Relaxed structures: Nb2Co3Ag

A uniaxial stress strained Nb2Co3Ag along [1-100]. Positive strain is tensile. Indices refer to the conventional cell of the ordered crystal (R-3m). On the cubic axes of the simpler crystal in which Co and Ag aren't told apart, [1-100] is of the type <211>. The atoms and the rest of the lattice relaxed, so that the only stress is the imposed one.

Nb2Co3Ag (R-3m), -0.5% uniaxial strain along [1-100], spin-polarized, relaxed in PBE (VASP):
{"group": "C2/m", "cell": {"a": 8.366, "b": 4.864, "c": 5.045, "beta": 123.61}, "sites": [["Ag", "2a", 0, 0, 0], ["Co", "2c", 0, 0, 0.5], ["Co", "4f", 0.25, 0.25, 0.5], ["Nb", "4i", 0.1143, 0.5, 0.8447]]}

Nb2Co3Ag (R-3m), -1% uniaxial strain along [1-100], spin-polarized, relaxed in PBE (VASP):
{"group": "C2/m", "cell": {"a": 8.324, "b": 4.873, "c": 5.046, "beta": 123.47}, "sites": [["Ag", "2a", 0, 0, 0], ["Co", "2c", 0, 0, 0.5], ["Co", "4f", 0.25, 0.25, 0.5], ["Nb", "4i", 0.1136, 0.5, 0.8443]]}

Nb2Co3Ag (R-3m), -1.5% uniaxial strain along [1-100], spin-polarized, relaxed in PBE (VASP):
{"group": "C2/m", "cell": {"a": 8.282, "b": 4.883, "c": 5.046, "beta": 123.33}, "sites": [["Ag", "2a", 0, 0, 0], ["Co", "2c", 0, 0, 0.5], ["Co", "4f", 0.25, 0.25, 0.5], ["Nb", "4i", 0.113, 0.5, 0.8439]]}

Nb2Co3Ag (R-3m), -1.5% uniaxial strain along [1-100], other dimensions held, spin-polarized, relaxed in PBE (VASP):
{"group": "C2/m", "cell": {"a": 8.282, "b": 4.854, "c": 5.022, "beta": 123.35}, "sites": [["Ag", "2a", 0, 0, 0], ["Co", "2c", 0, 0, 0.5], ["Co", "4f", 0.25, 0.25, 0.5], ["Nb", "4i", 0.1138, 0.5, 0.8449]]}
